Monoclinic Y4O from first principles

The starting structure is a calculated one from the Alexandria database (agm005545151).

Method
r2SCAN: meta-GGA DFT (VASP), gave the structure
PBEsol: plane-wave DFT (VASP), relaxed for itself
SevenNet-0: machine-learned potential, relaxed for itself

Computing times, on virtual CPUs of a shared Intel Xeon server
Method | k-points | One run
r2SCAN (VASP) | 7×7×3 | not given
r2SCAN (GPAW) | 7×7×3 | 19 min on 8 CPUs
PBEsol (VASP) | 7×7×3 | not given
r2SCAN-L (VASP) | 7×7×3 | not given
SevenNet-0 | n/a | under 1 s on 1 CPU
One run is the wall time to compute the 10-atom cell from scratch, at fixed geometry with those k-points, plus any analysis of its bands, orbitals and charges, which differs between methods.

The density of states is a broadened average over interpolated bands, and can be 20% or more from the value at the Fermi level itself.

Properties
Formation energy (eV/atom): r2SCAN gives −1.232, PBEsol gives −1.158, SevenNet-0 gives −1.205
Volume per atom (Å³): r2SCAN gives 29.02, PBEsol gives 27.27, SevenNet-0 gives 30.16
Density of states within 0.4 eV of E_F (states/eV per atom): r2SCAN gives 1.23, PBEsol gives 1.18

It has no band gap in r2SCAN, and the states at the Fermi level are mainly Y d.

Stability
At 0 K, SevenNet-0 finds almost no stiffness against one strain.

Structure
The crystal is monoclinic (C2/c). Its primitive cell in POSCAR format:
Y4O
1.0
5.8778 -2.6442 -0.006
5.8778 2.6442 -0.006
-4.6991 0 9.3399
O Y
2 8
Direct
0.7434 0.2566 0.25
0.2566 0.7434 0.75
0.1041 0.1345 0.1885
0.8959 0.8655 0.8115
0.8655 0.8959 0.3115
0.1345 0.1041 0.6885
0.6255 0.6171 0.4319
0.3745 0.3829 0.5681
0.3829 0.3745 0.0681
0.6171 0.6255 0.9319